Monoclinic HfZr3GeSi from first principles

This crystal was derived from Hf4GeSi (I422) by replacing 75% of the Hf by Zr in an ordered pattern.

Method
The DFT code relaxed the cell in r2SCAN, with the DFT code's soft PAW datasets, plane waves to 500 eV, Gaussian smearing of 0.1 eV. A copy was also relaxed with the hybrid HSE06, PBEsol and the machine-learned potential PET-MAD-S 1.6.

Computing times, on virtual CPUs of a shared AMD EPYC server
Method | k-points | One run
r2SCAN | 9×9×9 | 3.2 min on 1 CPU
PBEsol | 9×9×9 | 1.9 min on 1 CPU
HSE06 | 7×7×7 | 78 s on 6 CPUs
PET-MAD-S 1.6 | n/a | under 1 s on 1 CPU
One run is the wall time to compute the 6-atom cell from scratch, at fixed geometry with those k-points, plus any analysis of its bands, orbitals and charges, which differs between methods.

HSE06 tends to make a metal's bands too wide and its moments too large, so a GGA is often nearer to measurement. The density of states is a broadened average over interpolated bands, and can be 20% or more from the value at the Fermi level itself.

Properties
Method | Formation energy (eV/atom) | Volume per atom (Å³) | Bulk modulus (GPa) | Density of states within 0.4 eV of E_F (states/eV per atom)
r2SCAN | −0.803 | 19.51 | n/a | 0.50
HSE06 | −0.835 | 19.44 | n/a | 0.40
PBEsol | −0.807 | 18.98 | n/a | 0.56
PET-MAD-S 1.6 | −0.800 | 19.61 | 114 | n/a

It has no band gap in r2SCAN, and the states at the Fermi level are mainly Zr d and Hf d. It has none in HSE06 either.

Stability
At 0 K, r2SCAN finds no imaginary vibration at the zone centre.

Structure
data_HfZr3GeSi
_symmetry_space_group_name_H-M 'C2'
_symmetry_Int_Tables_number 5
_cell_length_a 5.323
_cell_length_b 9.4
_cell_length_c 5.382
_cell_angle_alpha 90
_cell_angle_beta 119.63
_cell_angle_gamma 90
loop_
_atom_site_label
_atom_site_fract_x
_atom_site_fract_y
_atom_site_fract_z
Si1 0 0.4997 0
Ge1 0 0.9999 0
Zr1 0.3438 0.2502 0.1875
Zr2 0 0.0928 0.5
Hf1 0 0.4072 0.5